Orthorhombic In6AlGaTe8 from first principles

In6AlGaTe8 was built from In3GaTe4 (Cmcm; itself made from InTe by substitution) by replacing 50% of the Ga by Al in an ordered pattern.

We optimised the atoms and lattice with plane-wave r2SCAN in VASP, keeping the symmetry. We then ran the hybrid PBE0 (VASP) on the result. For comparison we relaxed it with PBE (VASP) and the machine-learned potential PET-MAD-S 1.6.

Computing times, on virtual CPUs of a shared server
Method | k-points | One run
r2SCAN (VASP) | 4×4×2 | not given
PBE (VASP) | 4×4×2 | not given
MS2 (GPAW) | 4×4×2 | 13 min on 8 CPUs
PBE0 (VASP) | 2×2×1 | not given
PET-MAD-S 1.6 | n/a | under 1 s on 1 CPU
One run is the wall time to compute the 16-atom cell from scratch, at fixed geometry with those k-points, plus any analysis of its bands, orbitals and charges, which differs between methods.

Spin-orbit coupling is left out of the properties listed below, though the crystal holds Te. In r2SCAN, the conduction edge lies off the points of symmetry and was only roughly located, which at times puts the electron mass 10% or more off. In r2SCAN, the valence edge lies off the points of symmetry and was only roughly located, which at times puts the hole mass 10% or more off.

data_In6AlGaTe8
_symmetry_space_group_name_H-M 'Amm2'
_symmetry_Int_Tables_number 38
_cell_length_a 12.246
_cell_length_b 12.318
_cell_length_c 7.002
_cell_angle_alpha 90
_cell_angle_beta 90
_cell_angle_gamma 90
loop_
_atom_site_label
_atom_site_fract_x
_atom_site_fract_y
_atom_site_fract_z
Al1 0 0 0.9939
Ga1 0.5 0 0
In1 0.2502 0.2236 0.007
In2 0 0 0.4915
In3 0.5 0 0.5052
Te1 0.1713 0 0.7626
Te2 0 0.1707 0.2244
Te3 0.3287 0 0.2339
Te4 0.5 0.3284 0.2697

Al has 4 Te at 2.65 Å; Ga has 4 Te at 2.66 Å.

At 0 K, PET-MAD-S 1.6 finds a vibration that is very soft or unstable.

Property | Method and value
Band gap (eV) | r2SCAN gives 0.42, PBE0 gives 1.29, PBE gives 0.11
Formation energy (eV/atom) | r2SCAN gives −0.400, PBE gives −0.313, PET-MAD-S 1.6 gives −0.415
Volume per atom (Å³) | r2SCAN gives 33.01, PBE gives 33.09, PET-MAD-S 1.6 gives 32.77
Harmonic-mean electron mass (m_e) | r2SCAN gives 0.245
Harmonic-mean hole mass (m_e) | r2SCAN gives 0.36

In r2SCAN the gap is direct; the valence edge is mainly Te p and In s; the conduction edge is mainly In p, In s and Te p.